Relaxed structures: CdS

A uniaxial stress strained CdS along [001]. Positive strain is tensile. The atoms and the rest of the lattice relaxed, so that the only stress is the imposed one.

CdS (F-43m), -1% uniaxial strain along [001], relaxed in rVV10 (VASP):
{"group": "I-4m2", "cell": {"a": 4.22, "c": 5.883}, "sites": [["Cd", "2a", 0, 0, 0], ["S", "2d", 0, 0.5, 0.75]]}

CdS (F-43m), -1% uniaxial strain along [001], relaxed in LAK (VASP):
{"group": "I-4m2", "cell": {"a": 4.237, "c": 5.907}, "sites": [["Cd", "2a", 0, 0, 0], ["S", "2d", 0, 0.5, 0.75]]}

CdS (F-43m), -0.5% uniaxial strain along [001], relaxed in r2SCAN (VASP):
{"group": "I-4m2", "cell": {"a": 4.169, "c": 5.854}, "sites": [["Cd", "2a", 0, 0, 0], ["S", "2d", 0, 0.5, 0.75]]}

CdS (F-43m), -0.5% uniaxial strain along [001], relaxed in PBEsol (Quantum ESPRESSO):
{"group": "I-4m2", "cell": {"a": 4.126, "c": 5.794}, "sites": [["Cd", "2a", 0, 0, 0], ["S", "2d", 0, 0.5, 0.75]]}

CdS (F-43m), -0.5% uniaxial strain along [001], relaxed in rVV10 (VASP):
{"group": "I-4m2", "cell": {"a": 4.211, "c": 5.913}, "sites": [["Cd", "2a", 0, 0, 0], ["S", "2d", 0, 0.5, 0.75]]}

CdS (F-43m), -0.5% uniaxial strain along [001], relaxed in LAK (VASP):
{"group": "I-4m2", "cell": {"a": 4.228, "c": 5.937}, "sites": [["Cd", "2a", 0, 0, 0], ["S", "2d", 0, 0.5, 0.75]]}

CdS (F-43m), +0.5% uniaxial strain along [001], relaxed in r2SCAN (VASP):
{"group": "I-4m2", "cell": {"a": 4.151, "c": 5.913}, "sites": [["Cd", "2a", 0, 0, 0], ["S", "2d", 0, 0.5, 0.75]]}

CdS (F-43m), +0.5% uniaxial strain along [001], relaxed in PBEsol (Quantum ESPRESSO):
{"group": "I-4m2", "cell": {"a": 4.109, "c": 5.852}, "sites": [["Cd", "2a", 0, 0, 0], ["S", "2d", 0, 0.5, 0.75]]}

CdS (F-43m), +0.5% uniaxial strain along [001], relaxed in rVV10 (VASP):
{"group": "I-4m2", "cell": {"a": 4.193, "c": 5.972}, "sites": [["Cd", "2a", 0, 0, 0], ["S", "2d", 0, 0.5, 0.75]]}

CdS (F-43m), +0.5% uniaxial strain along [001], relaxed in LAK (VASP):
{"group": "I-4m2", "cell": {"a": 4.21, "c": 5.996}, "sites": [["Cd", "2a", 0, 0, 0], ["S", "2d", 0, 0.5, 0.75]]}

CdS (F-43m), +1% uniaxial strain along [001], relaxed in rVV10 (VASP):
{"group": "I-4m2", "cell": {"a": 4.184, "c": 6.002}, "sites": [["Cd", "2a", 0, 0, 0], ["S", "2d", 0, 0.5, 0.75]]}

CdS (F-43m), +1% uniaxial strain along [001], relaxed in LAK (VASP):
{"group": "I-4m2", "cell": {"a": 4.201, "c": 6.026}, "sites": [["Cd", "2a", 0, 0, 0], ["S", "2d", 0, 0.5, 0.75]]}

CdS (F-43m), +1% uniaxial strain along [001], other dimensions held, relaxed in r2SCAN (VASP):
{"group": "I-4m2", "cell": {"a": 4.16, "c": 5.943}, "sites": [["Cd", "2a", 0, 0, 0], ["S", "2d", 0, 0.5, 0.75]]}

CdS (F-43m), +1% uniaxial strain along [001], other dimensions held, relaxed in PBEsol (Quantum ESPRESSO):
{"group": "I-4m2", "cell": {"a": 4.118, "c": 5.881}, "sites": [["Cd", "2a", 0, 0, 0], ["S", "2d", 0, 0.5, 0.75]]}

CdS (F-43m), +1% uniaxial strain along [001], other dimensions held, relaxed in rVV10 (VASP):
{"group": "I-4m2", "cell": {"a": 4.202, "c": 6.002}, "sites": [["Cd", "2a", 0, 0, 0], ["S", "2d", 0, 0.5, 0.75]]}

CdS (F-43m), +1% uniaxial strain along [001], other dimensions held, relaxed in LAK (VASP):
{"group": "I-4m2", "cell": {"a": 4.219, "c": 6.026}, "sites": [["Cd", "2a", 0, 0, 0], ["S", "2d", 0, 0.5, 0.75]]}
